Relaxed structures: Sb6STe8

One point defect at a time was put into a sheet of Sb6STe8: Sb vacancy (site 3 of 3); S-on-Sb antisite (site 3 of 3); Te vacancy (site 2 of 3). The perfect cell has 30 atoms. Its lattice was held, and the atoms relaxed.

A sheet of Sb6STe8, relaxed in r2SCAN:
30
Lattice="0 12.747 0 -7.3595 0 0 0 0 20.5438" pbc="T T F"
Te -7.348 0 6.565
Te -3.69 2.114 6.562
Te -0.01 4.259 6.562
Te -3.669 6.373 6.565
Te -0.01 8.488 6.562
Te -3.69 10.632 6.562
Sb -4.91 0 8.269
Sb -1.233 2.124 8.284
Sb -4.913 4.249 8.284
Sb -1.23 6.373 8.269
Sb -4.913 8.498 8.284
Sb -1.233 10.623 8.284
Te -2.412 0 10.295
Te -6.156 2.159 10.295
Te -2.476 4.214 10.295
Te -6.092 6.373 10.295
Te -2.476 8.532 10.295
Te -6.156 10.588 10.295
Sb -7.269 0 12.31
Sb -3.711 2.058 12.311
Sb -0.031 4.316 12.311
Sb -3.589 6.373 12.31
Sb -0.031 8.431 12.311
Sb -3.711 10.689 12.311
S -4.905 0 13.569
S -1.225 6.373 13.569
Te -1.226 2.126 14.005
Te -4.906 4.248 14.005
Te -4.906 8.499 14.005
Te -1.226 10.621 14.005

A sheet of Sb6STe8, relaxed in PBEsol:
30
Lattice="0 12.5853 0 -7.2661 0 0 0 0 20.5438" pbc="T T F"
Te -7.249 0 6.582
Te -3.646 2.084 6.578
Te -0.012 4.209 6.578
Te -3.616 6.293 6.582
Te -0.012 8.377 6.578
Te -3.646 10.501 6.578
Sb -4.848 0 8.318
Sb -1.218 2.098 8.295
Sb -4.851 4.195 8.295
Sb -1.215 6.293 8.318
Sb -4.851 8.39 8.295
Sb -1.218 10.487 8.295
Te -2.378 0 10.296
Te -6.078 2.133 10.294
Te -2.445 4.16 10.294
Te -6.011 6.293 10.296
Te -2.445 8.425 10.294
Te -6.078 10.453 10.294
Sb -7.18 0 12.288
Sb -3.664 2.032 12.287
Sb -0.031 4.261 12.287
Sb -3.547 6.293 12.288
Sb -0.031 8.324 12.287
Sb -3.664 10.554 12.287
S -4.841 0 13.561
S -1.208 6.293 13.561
Te -1.211 2.099 13.983
Te -4.844 4.194 13.983
Te -4.844 8.391 13.983
Te -1.211 10.486 13.983

A neutral Sb vacancy (site 3 of 3) in a sheet of Sb6STe8, 30-atom cell, relaxed in r2SCAN:
29
Lattice="0 12.747 0 -7.3595 0 0 0 0 20.5438" pbc="T T F"
Te -0.234 0 6.424
Te -7.319 4.243 6.595
Te -3.646 6.373 6.62
Te -7.319 8.503 6.595
Te -3.697 2.133 6.656
Te -3.697 10.614 6.656
Sb -1.253 2.054 8.123
Sb -1.253 10.693 8.123
Sb -4.86 4.204 8.182
Sb -4.86 8.543 8.182
Sb -1.193 6.373 8.484
Te -2.469 0 10.303
Te -6.11 2.114 10.345
Te -2.462 4.22 10.326
Te -2.462 8.527 10.326
Te -6.11 10.633 10.345
Te -6.124 6.373 10.361
Sb -0.202 0 12.134
Sb -7.299 4.182 12.171
Sb -7.299 8.564 12.171
Sb -3.372 6.373 12.337
Sb -3.783 1.972 12.434
Sb -3.783 10.775 12.434
S -1.205 6.373 13.543
S -4.789 0 13.702
Te -1.249 2.106 14
Te -4.935 4.156 14.017
Te -4.935 8.591 14.017
Te -1.249 10.641 14

A neutral Sb vacancy (site 3 of 3) in a sheet of Sb6STe8, 30-atom cell, relaxed in PBEsol:
29
Lattice="0 12.5853 0 -7.2661 0 0 0 0 20.5438" pbc="T T F"
Te -0.055 0 6.561
Te -7.26 4.2 6.634
Te -7.26 8.386 6.634
Te -3.554 6.293 6.653
Te -3.712 1.937 6.774
Te -3.712 10.648 6.774
Sb -1.234 2.015 8.215
Sb -4.798 4.113 8.226
Sb -4.798 8.472 8.226
Sb -1.234 10.57 8.215
Sb -1.182 6.293 8.446
Te -2.432 0 10.31
Te -6.026 2.054 10.303
Te -2.451 4.132 10.312
Te -5.975 6.293 10.326
Te -2.451 8.454 10.312
Te -6.026 10.531 10.303
Sb -7.227 4.169 12.129
Sb -7.227 8.416 12.129
Sb -0.123 0 12.188
Sb -3.73 1.981 12.346
Sb -3.418 6.293 12.293
Sb -3.73 10.605 12.346
S -1.147 6.293 13.482
S -4.824 0 13.607
Te -1.219 2.13 13.968
Te -4.878 4.173 13.961
Te -4.878 8.413 13.961
Te -1.219 10.456 13.968

A neutral S-on-Sb antisite (site 3 of 3) in a sheet of Sb6STe8, 30-atom cell, relaxed in r2SCAN:
30
Lattice="0 12.747 0 -7.3595 0 0 0 0 20.5438" pbc="T T F"
Te -0.09 0 6.513
Te -3.549 2.238 6.506
Te -3.549 10.509 6.506
Te -0.043 4.218 6.641
Te -3.72 6.373 6.626
Te -0.043 8.529 6.641
S -4.916 0 6.986
Sb -4.925 4.254 8.297
Sb -4.925 8.493 8.297
Sb -1.202 2.147 8.388
Sb -1.233 6.373 8.443
Sb -1.202 10.6 8.388
Te -6.093 6.373 10.235
Te -2.49 4.225 10.313
Te -2.49 8.522 10.313
Te -2.477 0 10.39
Te -6.133 2.123 10.352
Te -6.133 10.624 10.352
Sb -0.163 0 12.164
Sb -7.334 4.174 12.239
Sb -7.334 8.573 12.239
Sb -3.744 1.977 12.496
Sb -3.461 6.373 12.475
Sb -3.744 10.77 12.496
S -1.285 6.373 13.605
S -4.75 0 13.754
Te -1.216 2.131 14.023
Te -1.216 10.616 14.023
Te -4.947 4.199 14.071
Te -4.947 8.548 14.071

A neutral S-on-Sb antisite (site 3 of 3) in a sheet of Sb6STe8, 30-atom cell, relaxed in PBEsol:
30
Lattice="0 12.5853 0 -7.2661 0 0 0 0 20.5438" pbc="T T F"
Te -3.485 2.191 6.542
Te -3.485 10.394 6.542
Te -0.156 0 6.554
Te -0.06 4.168 6.673
Te -3.642 6.293 6.66
Te -0.06 8.417 6.673
S -4.831 0 7.028
Sb -4.869 4.171 8.344
Sb -4.869 8.414 8.344
Sb -1.226 6.293 8.428
Sb -1.19 2.083 8.452
Sb -1.19 10.502 8.452
Te -6.026 2.073 10.328
Te -2.473 4.158 10.341
Te -5.979 6.293 10.277
Te -2.473 8.427 10.341
Te -6.026 10.512 10.328
Te -2.459 0 10.374
Sb -0.086 0 12.205
Sb -7.252 4.162 12.221
Sb -7.252 8.423 12.221
Sb -3.695 1.981 12.42
Sb -3.457 6.293 12.405
Sb -3.695 10.604 12.42
S -1.199 6.293 13.54
S -4.812 0 13.653
Te -1.192 2.105 14.005
Te -4.88 4.171 14.032
Te -4.88 8.414 14.032
Te -1.192 10.481 14.005

A neutral Te vacancy (site 2 of 3) in a sheet of Sb6STe8, 30-atom cell, relaxed in r2SCAN:
29
Lattice="0 12.747 0 -7.3595 0 0 0 0 20.5438" pbc="T T F"
Te -3.866 2.129 6.274
Te -0.166 4.33 6.325
Te -0.008 0.014 6.51
Te -3.644 6.477 6.591
Te -3.604 10.628 6.623
Te -0.019 8.531 6.657
Sb -4.889 0.1 7.901
Sb -5.277 3.864 7.998
Sb -0.59 2.255 8.209
Sb -4.923 8.425 8.266
Sb -1.389 6.41 8.403
Sb -1.219 10.576 8.474
Te -2.564 4.194 10.275
Te -2.429 8.506 10.302
Te -2.346 0.091 10.39
Te -6.058 6.351 10.35
Te -6.084 10.628 10.44
Sb -0.128 0.043 12.22
Sb -7.101 8.484 12.165
Sb -0.197 4.266 12.276
Sb -3.565 6.179 12.282
Sb -3.635 10.822 12.528
Sb -3.883 1.977 12.556
S -1.193 6.089 13.528
S -4.708 12.713 13.857
Te -1.493 2.172 14.024
Te -4.8 8.572 14.029
Te -1.069 10.832 14.001
Te -4.991 4.264 14.092

A neutral Te vacancy (site 2 of 3) in a sheet of Sb6STe8, 30-atom cell, relaxed in PBEsol:
29
Lattice="0 12.5853 0 -7.2661 0 0 0 0 20.5438" pbc="T T F"
Te -3.691 2.09 6.523
Te -0.11 4.233 6.512
Te -0.028 0.015 6.581
Te -0.021 8.383 6.646
Te -3.636 6.257 6.665
Te -3.624 10.527 6.69
Sb -4.898 0.173 8.182
Sb -5.046 3.907 8.226
Sb -4.851 8.336 8.291
Sb -0.665 2.161 8.439
Sb -1.288 6.261 8.379
Sb -1.23 10.502 8.384
Te -2.494 4.093 10.229
Te -2.35 0.087 10.292
Te -6.005 6.234 10.331
Te -2.414 8.408 10.34
Te -6.024 10.477 10.38
Sb -7.198 0.069 12.205
Sb -3.549 6.207 12.235
Sb -7.122 8.352 12.174
Sb -3.829 2.015 12.332
Sb -0.154 4.253 12.305
Sb -3.579 10.621 12.27
S -1.166 6.134 13.52
S -4.816 12.557 13.611
Te -4.713 8.397 13.94
Te -1.033 10.696 13.889
Te -1.534 2.121 13.957
Te -4.948 4.2 14.022
